Relaxed structures: LaYO2Te

Films of LaYO2Te with (100) faces were cut to different thicknesses. Each has the bulk's composition, and bare surfaces. The in-plane lattice was held at the bulk's, and all atoms relaxed.

The (100) surface of LaYO2Te (I4mm), 4.0 Å film, relaxed in r2SCAN:
10
Lattice="12.8499 0 0 0 4.0243 0 0 0 14.991" pbc="T T F"
Te 8.56 0 5.679
Y 10.849 2.012 6.348
La 6.08 2.012 6.382
O 11.88 0 6.454
O 4.942 0 6.599
O 11.367 2.012 8.392
O 5.455 2.012 8.537
Y 4.424 0 8.643
La 12.505 0 8.609
Te 2.135 2.012 9.312

The (100) surface of LaYO2Te (I4mm), 4.0 Å film, relaxed in PBEsol:
10
Lattice="12.6641 0 0 0 3.983 0 0 0 14.991" pbc="T T F"
Te 8.433 0 5.667
La 5.994 1.991 6.383
Y 10.694 1.991 6.35
O 11.719 0 6.46
O 4.86 0 6.602
O 11.192 1.991 8.39
O 5.387 1.991 8.531
Y 4.362 0 8.641
La 12.326 0 8.608
Te 2.101 1.991 9.324

The (100) surface of LaYO2Te (I4mm), 4.0 Å film, relaxed in r2SCAN+rVV10:
10
Lattice="12.7574 0 0 0 4.011 0 0 0 14.991" pbc="T T F"
Te 8.498 0 5.664
Y 10.78 2.005 6.336
La 6.027 2.005 6.374
O 11.812 0 6.453
O 4.889 0 6.604
O 11.267 2.005 8.387
O 5.433 2.005 8.538
La 12.406 0 8.617
Y 4.402 0 8.655
Te 2.119 2.005 9.327

The (100) surface of LaYO2Te (I4mm), 6.0 Å film, relaxed in r2SCAN:
15
Lattice="12.8499 0 0 0 4.0243 0 0 0 16.9821" pbc="T T F"
O 11.46 0 6.475
Te 2.174 2.012 6.482
La 6.16 2.012 6.495
O 5.275 0 6.57
Y 10.717 2.012 6.667
La 0.215 0 8.491
Y 4.009 0 8.491
Te 8.513 0 8.491
O 5.168 2.012 8.491
O 11.756 2.012 8.491
Y 10.717 2.012 10.315
O 5.275 0 10.412
O 11.46 0 10.508
Te 2.174 2.012 10.5
La 6.16 2.012 10.487

The (100) surface of LaYO2Te (I4mm), 6.0 Å film, relaxed in PBEsol:
15
Lattice="12.6641 0 0 0 3.983 0 0 0 16.9821" pbc="T T F"
O 11.293 0 6.486
Te 2.153 1.991 6.513
La 6.092 1.991 6.507
O 5.195 0 6.568
Y 10.533 1.991 6.684
La 0.209 0 8.491
Y 3.953 0 8.491
Te 8.384 0 8.491
O 5.115 1.991 8.491
O 11.577 1.991 8.491
Y 10.533 1.991 10.298
O 5.195 0 10.415
O 11.293 0 10.496
Te 2.153 1.991 10.469
La 6.092 1.991 10.475

The (100) surface of LaYO2Te (I4mm), 6.0 Å film, relaxed in r2SCAN+rVV10:
15
Lattice="12.7574 0 0 0 4.011 0 0 0 16.9821" pbc="T T F"
O 11.383 0 6.475
Te 2.159 2.005 6.484
La 6.123 2.005 6.494
O 5.232 0 6.57
Y 10.633 2.005 6.666
La 0.216 0 8.491
Y 3.978 0 8.491
Te 8.448 0 8.491
O 5.137 2.005 8.491
O 11.666 2.005 8.491
Y 10.633 2.005 10.316
O 5.232 0 10.413
O 11.383 0 10.507
Te 2.159 2.005 10.498
La 6.123 2.005 10.488

The (100) surface of LaYO2Te (I4mm), 8.0 Å film, relaxed in r2SCAN:
20
Lattice="12.8499 0 0 0 4.0243 0 0 0 18.9731" pbc="T T F"
O 5.172 0 5.34
La 6.252 2.012 5.392
Te 8.407 0 6.941
O 5.261 2.012 7.346
Y 4.168 0 7.371
Te 1.818 2.012 7.522
O 11.694 0 7.624
Y 10.888 2.012 7.571
O 5.136 0 9.367
La 6.549 2.012 9.434
La 0.124 0 9.539
O 11.561 2.012 9.606
O 5.27 2.012 11.349
Y 4.463 0 11.402
Te 8.243 0 11.452
O 11.686 0 11.627
Y 10.593 2.012 11.602
Te 1.982 2.012 12.033
La 12.677 0 13.581
O 11.597 2.012 13.633

The (100) surface of LaYO2Te (I4mm), 8.0 Å film, relaxed in PBEsol:
20
Lattice="12.6641 0 0 0 3.983 0 0 0 18.9731" pbc="T T F"
O 5.109 0 5.348
La 6.187 1.991 5.411
Te 8.264 0 7.003
O 5.181 1.991 7.344
Y 4.102 0 7.368
O 11.533 0 7.642
Te 1.773 1.991 7.552
Y 10.724 1.991 7.606
O 5.065 0 9.348
La 6.464 1.991 9.411
La 0.132 0 9.562
O 11.397 1.991 9.625
O 5.201 1.991 11.332
Y 4.392 0 11.367
Te 8.105 0 11.421
O 11.513 0 11.63
Y 10.434 1.991 11.605
Te 1.932 1.991 11.97
La 12.519 0 13.562
O 11.441 1.991 13.625

The (100) surface of LaYO2Te (I4mm), 8.0 Å film, relaxed in r2SCAN+rVV10:
20
Lattice="12.7574 0 0 0 4.011 0 0 0 18.9731" pbc="T T F"
O 5.131 0 5.332
La 6.214 2.005 5.387
Te 8.341 0 6.972
O 5.221 2.005 7.337
Y 4.129 0 7.365
Te 1.786 2.005 7.517
O 11.623 0 7.637
Y 10.821 2.005 7.58
O 5.097 0 9.354
La 6.513 2.005 9.414
La 0.134 0 9.559
O 11.476 2.005 9.619
O 5.244 2.005 11.337
Y 4.443 0 11.393
Te 8.165 0 11.457
O 11.599 0 11.637
Y 10.508 2.005 11.609
Te 1.962 2.005 12.001
La 12.593 0 13.586
O 11.51 2.005 13.641
